Relaxed structures: Ti2Sn

In Ti2Sn, one Ti atom in 24 (11-fold site) was replaced by Mg, Pb or Bi. All runs used one cell of 36 atoms, in which the atoms and the lattice relaxed.

Mg substituting for Ti (11-fold site) in Ti2Sn (P63/mmc), 1 in 24, relaxed in r2SCAN:
{"group": "P-62m", "cell": {"a": 8.193, "c": 11.308}, "sites": [["Mg", "1a", 0, 0, 0], ["Sn", "2e", 0, 0, 0.2521], ["Sn", "3f", 0, 0.3319, 0], ["Sn", "3g", 0, 0.3329, 0.5], ["Sn", "4h", "1/3", "2/3", 0.2498], ["Ti", "1b", 0, 0, 0.5], ["Ti", "2c", "1/3", "2/3", 0], ["Ti", "2d", "1/3", "2/3", 0.5], ["Ti", "6i", 0, 0.3348, 0.252], ["Ti", "6i", 0, 0.6652, 0.1285], ["Ti", "6i", 0, 0.6659, 0.376]]}

Mg substituting for Ti (11-fold site) in Ti2Sn (P63/mmc), 1 in 24, relaxed in PBEsol:
{"group": "P-62m", "cell": {"a": 8.133, "c": 11.192}, "sites": [["Mg", "1a", 0, 0, 0], ["Sn", "2e", 0, 0, 0.252], ["Sn", "3f", 0, 0.3324, 0], ["Sn", "3g", 0, 0.3331, 0.5], ["Sn", "4h", "1/3", "2/3", 0.2499], ["Ti", "1b", 0, 0, 0.5], ["Ti", "2c", "1/3", "2/3", 0], ["Ti", "2d", "1/3", "2/3", 0.5], ["Ti", "6i", 0, 0.3348, 0.2521], ["Ti", "6i", 0, 0.6648, 0.1285], ["Ti", "6i", 0, 0.6663, 0.3757]]}

Mg substituting for Ti (11-fold site) in Ti2Sn (P63/mmc), 1 in 24, relaxed in r2SCAN+SOC:
{"group": "P-62m", "cell": {"a": 8.192, "c": 11.306}, "sites": [["Mg", "1a", 0, 0, 0], ["Sn", "2e", 0, 0, 0.252], ["Sn", "3f", 0, 0.6681, 0], ["Sn", "3g", 0, 0.6671, 0.5], ["Sn", "4h", "1/3", "2/3", 0.2498], ["Ti", "1b", 0, 0, 0.5], ["Ti", "2c", "1/3", "2/3", 0], ["Ti", "2d", "1/3", "2/3", 0.5], ["Ti", "6i", 0, 0.334, 0.3761], ["Ti", "6i", 0, 0.3349, 0.1283], ["Ti", "6i", 0, 0.6652, 0.252]]}

Mg substituting for Ti (11-fold site) in Ti2Sn (P63/mmc), 1 in 24, relaxed in HSE06:
{"group": "P-62m", "cell": {"a": 8.149, "c": 11.294}, "sites": [["Mg", "1b", 0, 0, 0.5], ["Sn", "2e", 0, 0, 0.2474], ["Sn", "3f", 0, 0.3325, 0], ["Sn", "3g", 0, 0.3324, 0.5], ["Sn", "4h", "1/3", "2/3", 0.2505], ["Ti", "1a", 0, 0, 0], ["Ti", "2c", "1/3", "2/3", 0], ["Ti", "2d", "1/3", "2/3", 0.5], ["Ti", "6i", 0, 0.3351, 0.248], ["Ti", "6i", 0, 0.6648, 0.1236], ["Ti", "6i", 0, 0.6659, 0.3713]]}

Mg substituting for Ti (11-fold site) in Ti2Sn (P63/mmc), 1 in 24, relaxed in HISS:
{"group": "P-62m", "cell": {"a": 8.112, "c": 11.279}, "sites": [["Mg", "1a", 0, 0, 0], ["Sn", "2e", 0, 0, 0.2528], ["Sn", "3f", 0, 0.3327, 0], ["Sn", "3g", 0, 0.3326, 0.5], ["Sn", "4h", "1/3", "2/3", 0.2492], ["Ti", "1b", 0, 0, 0.5], ["Ti", "2c", "1/3", "2/3", 0], ["Ti", "2d", "1/3", "2/3", 0.5], ["Ti", "6i", 0, 0.335, 0.252], ["Ti", "6i", 0, 0.6646, 0.3761], ["Ti", "6i", 0, 0.667, 0.1275]]}

Pb substituting for Ti (11-fold site) in Ti2Sn (P63/mmc), 1 in 24, relaxed in r2SCAN:
{"group": "P-62m", "cell": {"a": 8.243, "c": 11.351}, "sites": [["Pb", "1b", 0, 0, 0.5], ["Sn", "2e", 0, 0, 0.2411], ["Sn", "3f", 0, 0.3333, 0], ["Sn", "3g", 0, 0.3512, 0.5], ["Sn", "4h", "1/3", "2/3", 0.2501], ["Ti", "1a", 0, 0, 0], ["Ti", "2c", "1/3", "2/3", 0], ["Ti", "2d", "1/3", "2/3", 0.5], ["Ti", "6i", 0, 0.3368, 0.2478], ["Ti", "6i", 0, 0.6659, 0.1244], ["Ti", "6i", 0, 0.6718, 0.3699]]}

Pb substituting for Ti (11-fold site) in Ti2Sn (P63/mmc), 1 in 24, relaxed in PBEsol:
{"group": "P-62m", "cell": {"a": 8.18, "c": 11.24}, "sites": [["Pb", "1a", 0, 0, 0], ["Sn", "2e", 0, 0, 0.2588], ["Sn", "3f", 0, 0.3511, 0], ["Sn", "3g", 0, 0.3334, 0.5], ["Sn", "4h", "1/3", "2/3", 0.25], ["Ti", "1b", 0, 0, 0.5], ["Ti", "2c", "1/3", "2/3", 0], ["Ti", "2d", "1/3", "2/3", 0.5], ["Ti", "6i", 0, 0.3367, 0.2523], ["Ti", "6i", 0, 0.6662, 0.3755], ["Ti", "6i", 0, 0.671, 0.1303]]}

Pb substituting for Ti (11-fold site) in Ti2Sn (P63/mmc), 1 in 24, relaxed in r2SCAN+SOC:
{"group": "P-62m", "cell": {"a": 8.24, "c": 11.35}, "sites": [["Pb", "1b", 0, 0, 0.5], ["Sn", "2e", 0, 0, 0.2412], ["Sn", "3f", 0, 0.3333, 0], ["Sn", "3g", 0, 0.3512, 0.5], ["Sn", "4h", "1/3", "2/3", 0.2501], ["Ti", "1a", 0, 0, 0], ["Ti", "2c", "1/3", "2/3", 0], ["Ti", "2d", "1/3", "2/3", 0.5], ["Ti", "6i", 0, 0.337, 0.2477], ["Ti", "6i", 0, 0.6659, 0.1245], ["Ti", "6i", 0, 0.6724, 0.37]]}

Pb substituting for Ti (11-fold site) in Ti2Sn (P63/mmc), 1 in 24, relaxed in HSE06:
{"group": "P-62m", "cell": {"a": 8.203, "c": 11.321}, "sites": [["Pb", "1a", 0, 0, 0], ["Sn", "2e", 0, 0, 0.2591], ["Sn", "3f", 0, 0.6486, 0], ["Sn", "3g", 0, 0.6668, 0.5], ["Sn", "4h", "1/3", "2/3", 0.2496], ["Ti", "1b", 0, 0, 0.5], ["Ti", "2c", "1/3", "2/3", 0], ["Ti", "2d", "1/3", "2/3", 0.5], ["Ti", "6i", 0, 0.3278, 0.1302], ["Ti", "6i", 0, 0.335, 0.3756], ["Ti", "6i", 0, 0.6633, 0.2522]]}

Pb substituting for Ti (11-fold site) in Ti2Sn (P63/mmc), 1 in 24, relaxed in HISS:
{"group": "P-62m", "cell": {"a": 8.163, "c": 11.313}, "sites": [["Pb", "1a", 0, 0, 0], ["Sn", "2e", 0, 0, 0.2599], ["Sn", "3f", 0, 0.3511, 0], ["Sn", "3g", 0, 0.3326, 0.5], ["Sn", "4h", "1/3", "2/3", 0.2494], ["Ti", "1b", 0, 0, 0.5], ["Ti", "2c", "1/3", "2/3", 0], ["Ti", "2d", "1/3", "2/3", 0.5], ["Ti", "6i", 0, 0.3369, 0.2522], ["Ti", "6i", 0, 0.6633, 0.3755], ["Ti", "6i", 0, 0.672, 0.1303]]}

Bi substituting for Ti (11-fold site) in Ti2Sn (P63/mmc), 1 in 24, relaxed in r2SCAN:
{"group": "P-62m", "cell": {"a": 8.258, "c": 11.337}, "sites": [["Bi", "1a", 0, 0, 0], ["Sn", "2e", 0, 0, 0.2597], ["Sn", "3f", 0, 0.6445, 0], ["Sn", "3g", 0, 0.6666, 0.5], ["Sn", "4h", "1/3", "2/3", 0.25], ["Ti", "1b", 0, 0, 0.5], ["Ti", "2c", "1/3", "2/3", 0], ["Ti", "2d", "1/3", "2/3", 0.5], ["Ti", "6i", 0, 0.3269, 0.1297], ["Ti", "6i", 0, 0.3337, 0.3753], ["Ti", "6i", 0, 0.663, 0.2514]]}

Bi substituting for Ti (11-fold site) in Ti2Sn (P63/mmc), 1 in 24, relaxed in PBEsol:
{"group": "P-62m", "cell": {"a": 8.192, "c": 11.232}, "sites": [["Bi", "1b", 0, 0, 0.5], ["Sn", "2e", 0, 0, 0.2402], ["Sn", "3f", 0, 0.3335, 0], ["Sn", "3g", 0, 0.3553, 0.5], ["Sn", "4h", "1/3", "2/3", 0.2499], ["Ti", "1a", 0, 0, 0], ["Ti", "2c", "1/3", "2/3", 0], ["Ti", "2d", "1/3", "2/3", 0.5], ["Ti", "6i", 0, 0.3368, 0.2485], ["Ti", "6i", 0, 0.6665, 0.1246], ["Ti", "6i", 0, 0.6724, 0.3701]]}

Bi substituting for Ti (11-fold site) in Ti2Sn (P63/mmc), 1 in 24, relaxed in r2SCAN+SOC:
{"group": "P-62m", "cell": {"a": 8.256, "c": 11.338}, "sites": [["Bi", "1b", 0, 0, 0.5], ["Sn", "2e", 0, 0, 0.2402], ["Sn", "3f", 0, 0.6666, 0], ["Sn", "3g", 0, 0.6442, 0.5], ["Sn", "4h", "1/3", "2/3", 0.25], ["Ti", "1a", 0, 0, 0], ["Ti", "2c", "1/3", "2/3", 0], ["Ti", "2d", "1/3", "2/3", 0.5], ["Ti", "6i", 0, 0.3263, 0.3703], ["Ti", "6i", 0, 0.3338, 0.1247], ["Ti", "6i", 0, 0.6629, 0.2485]]}

Bi substituting for Ti (11-fold site) in Ti2Sn (P63/mmc), 1 in 24, relaxed in HSE06:
{"group": "P-62m", "cell": {"a": 8.222, "c": 11.292}, "sites": [["Bi", "1b", 0, 0, 0.5], ["Sn", "2e", 0, 0, 0.2404], ["Sn", "3f", 0, 0.6667, 0], ["Sn", "3g", 0, 0.6442, 0.5], ["Sn", "4h", "1/3", "2/3", 0.2502], ["Ti", "1a", 0, 0, 0], ["Ti", "2c", "1/3", "2/3", 0], ["Ti", "2d", "1/3", "2/3", 0.5], ["Ti", "6i", 0, 0.3268, 0.3707], ["Ti", "6i", 0, 0.3343, 0.1251], ["Ti", "6i", 0, 0.6632, 0.2489]]}

Bi substituting for Ti (11-fold site) in Ti2Sn (P63/mmc), 1 in 24, relaxed in HISS:
{"group": "P-62m", "cell": {"a": 8.184, "c": 11.269}, "sites": [["Bi", "1a", 0, 0, 0], ["Sn", "2e", 0, 0, 0.2601], ["Sn", "3f", 0, 0.3558, 0], ["Sn", "3g", 0, 0.333, 0.5], ["Sn", "4h", "1/3", "2/3", 0.2496], ["Ti", "1b", 0, 0, 0.5], ["Ti", "2c", "1/3", "2/3", 0], ["Ti", "2d", "1/3", "2/3", 0.5], ["Ti", "6i", 0, 0.3368, 0.2508], ["Ti", "6i", 0, 0.6646, 0.3742], ["Ti", "6i", 0, 0.6733, 0.1287]]}
